Relaxed structures: Ga2AlPAs2

Biaxial strain was applied to Ga2AlPAs2 in the (001) plane. Positive strain is tensile. Indices refer to the conventional cell of the ordered crystal (I-4m2). The atoms and the rest of the lattice relaxed, so that the only stress is the imposed one.

Ga2AlPAs2 (I-4m2), relaxed in r2SCAN (VASP):
{"group": "I-4m2", "cell": {"a": 3.96, "c": 16.781}, "sites": [["Al", "2b", 0, 0, 0.5], ["As", "4f", 0, 0.5, 0.0851], ["Ga", "4e", 0, 0, 0.1706], ["P", "2d", 0, 0.5, 0.75]]}

Ga2AlPAs2 (I-4m2), relaxed in LDA (GPAW):
{"group": "I-4m2", "cell": {"a": 3.939, "c": 16.677}, "sites": [["Al", "2b", 0, 0, 0.5], ["As", "4f", 0, 0.5, 0.0849], ["Ga", "4e", 0, 0, 0.1704], ["P", "2d", 0, 0.5, 0.75]]}

Ga2AlPAs2 (I-4m2), relaxed in BEEF-vdW (VASP):
{"group": "I-4m2", "cell": {"a": 4.018, "c": 17.022}, "sites": [["Al", "2b", 0, 0, 0.5], ["As", "4f", 0, 0.5, 0.0847], ["Ga", "4e", 0, 0, 0.1707], ["P", "2d", 0, 0.5, 0.75]]}

Ga2AlPAs2 (I-4m2), -0.8% biaxial strain in the (001) plane, relaxed in r2SCAN (VASP):
{"group": "I-4m2", "cell": {"a": 3.928, "c": 16.901}, "sites": [["Al", "2b", 0, 0, 0.5], ["As", "4f", 0, 0.5, 0.0852], ["Ga", "4e", 0, 0, 0.1706], ["P", "2d", 0, 0.5, 0.75]]}

Ga2AlPAs2 (I-4m2), -0.8% biaxial strain in the (001) plane, relaxed in PBEsol (VASP):
{"group": "I-4m2", "cell": {"a": 3.925, "c": 16.889}, "sites": [["Al", "2b", 0, 0, 0.5], ["As", "4f", 0, 0.5, 0.0856], ["Ga", "4e", 0, 0, 0.171], ["P", "2d", 0, 0.5, 0.75]]}

Ga2AlPAs2 (I-4m2), -0.8% biaxial strain in the (001) plane, relaxed in LDA (GPAW):
{"group": "I-4m2", "cell": {"a": 3.908, "c": 16.806}, "sites": [["Al", "2b", 0, 0, 0.5], ["As", "4f", 0, 0.5, 0.085], ["Ga", "4e", 0, 0, 0.1704], ["P", "2d", 0, 0.5, 0.75]]}

Ga2AlPAs2 (I-4m2), -0.8% biaxial strain in the (001) plane, relaxed in BEEF-vdW (VASP):
{"group": "I-4m2", "cell": {"a": 3.986, "c": 17.138}, "sites": [["Al", "2b", 0, 0, 0.5], ["As", "4f", 0, 0.5, 0.0847], ["Ga", "4e", 0, 0, 0.1708], ["P", "2d", 0, 0.5, 0.75]]}

Ga2AlPAs2 (I-4m2), +0.8% biaxial strain in the (001) plane, relaxed in r2SCAN (VASP):
{"group": "I-4m2", "cell": {"a": 3.991, "c": 16.662}, "sites": [["Al", "2b", 0, 0, 0.5], ["As", "4f", 0, 0.5, 0.085], ["Ga", "4e", 0, 0, 0.1706], ["P", "2d", 0, 0.5, 0.75]]}

Ga2AlPAs2 (I-4m2), +0.8% biaxial strain in the (001) plane, relaxed in PBEsol (VASP):
{"group": "I-4m2", "cell": {"a": 3.988, "c": 16.639}, "sites": [["Al", "2b", 0, 0, 0.5], ["As", "4f", 0, 0.5, 0.0855], ["Ga", "4e", 0, 0, 0.171], ["P", "2d", 0, 0.5, 0.75]]}

Ga2AlPAs2 (I-4m2), +0.8% biaxial strain in the (001) plane, relaxed in LDA (GPAW):
{"group": "I-4m2", "cell": {"a": 3.971, "c": 16.547}, "sites": [["Al", "2b", 0, 0, 0.5], ["As", "4f", 0, 0.5, 0.0849], ["Ga", "4e", 0, 0, 0.1704], ["P", "2d", 0, 0.5, 0.75]]}

Ga2AlPAs2 (I-4m2), +0.8% biaxial strain in the (001) plane, relaxed in BEEF-vdW (VASP):
{"group": "I-4m2", "cell": {"a": 4.05, "c": 16.905}, "sites": [["Al", "2b", 0, 0, 0.5], ["As", "4f", 0, 0.5, 0.0846], ["Ga", "4e", 0, 0, 0.1707], ["P", "2d", 0, 0.5, 0.75]]}

Ga2AlPAs2 (I-4m2), +1.6% biaxial strain in the (001) plane, relaxed in r2SCAN (VASP):
{"group": "I-4m2", "cell": {"a": 4.023, "c": 16.541}, "sites": [["Al", "2b", 0, 0, 0.5], ["As", "4f", 0, 0.5, 0.085], ["Ga", "4e", 0, 0, 0.1706], ["P", "2d", 0, 0.5, 0.75]]}

Ga2AlPAs2 (I-4m2), +1.6% biaxial strain in the (001) plane, relaxed in PBEsol (VASP):
{"group": "I-4m2", "cell": {"a": 4.02, "c": 16.511}, "sites": [["Al", "2b", 0, 0, 0.5], ["As", "4f", 0, 0.5, 0.0855], ["Ga", "4e", 0, 0, 0.171], ["P", "2d", 0, 0.5, 0.75]]}

Ga2AlPAs2 (I-4m2), +1.6% biaxial strain in the (001) plane, relaxed in LDA (GPAW):
{"group": "I-4m2", "cell": {"a": 4.002, "c": 16.414}, "sites": [["Al", "2b", 0, 0, 0.5], ["As", "4f", 0, 0.5, 0.0849], ["Ga", "4e", 0, 0, 0.1704], ["P", "2d", 0, 0.5, 0.75]]}

Ga2AlPAs2 (I-4m2), +1.6% biaxial strain in the (001) plane, relaxed in BEEF-vdW (VASP):
{"group": "I-4m2", "cell": {"a": 4.083, "c": 16.787}, "sites": [["Al", "2b", 0, 0, 0.5], ["As", "4f", 0, 0.5, 0.0845], ["Ga", "4e", 0, 0, 0.1707], ["P", "2d", 0, 0.5, 0.75]]}

Ga2AlPAs2 (I-4m2), +1.6% biaxial strain in the (001) plane, other dimensions held, relaxed in r2SCAN (VASP):
{"group": "I-4m2", "cell": {"a": 4.023, "c": 16.782}, "sites": [["Al", "2b", 0, 0, 0.5], ["As", "4f", 0, 0.5, 0.085], ["Ga", "4e", 0, 0, 0.1706], ["P", "2d", 0, 0.5, 0.75]]}

Ga2AlPAs2 (I-4m2), +1.6% biaxial strain in the (001) plane, other dimensions held, relaxed in PBEsol (VASP):
{"group": "I-4m2", "cell": {"a": 4.02, "c": 16.765}, "sites": [["Al", "2b", 0, 0, 0.5], ["As", "4f", 0, 0.5, 0.0855], ["Ga", "4e", 0, 0, 0.1709], ["P", "2d", 0, 0.5, 0.75]]}

Ga2AlPAs2 (I-4m2), +1.6% biaxial strain in the (001) plane, other dimensions held, relaxed in LDA (GPAW):
{"group": "I-4m2", "cell": {"a": 4.002, "c": 16.678}, "sites": [["Al", "2b", 0, 0, 0.5], ["As", "4f", 0, 0.5, 0.0849], ["Ga", "4e", 0, 0, 0.1704], ["P", "2d", 0, 0.5, 0.75]]}

Ga2AlPAs2 (I-4m2), +1.6% biaxial strain in the (001) plane, other dimensions held, relaxed in BEEF-vdW (VASP):
{"group": "I-4m2", "cell": {"a": 4.083, "c": 17.022}, "sites": [["Al", "2b", 0, 0, 0.5], ["As", "4f", 0, 0.5, 0.0845], ["Ga", "4e", 0, 0, 0.1706], ["P", "2d", 0, 0.5, 0.75]]}
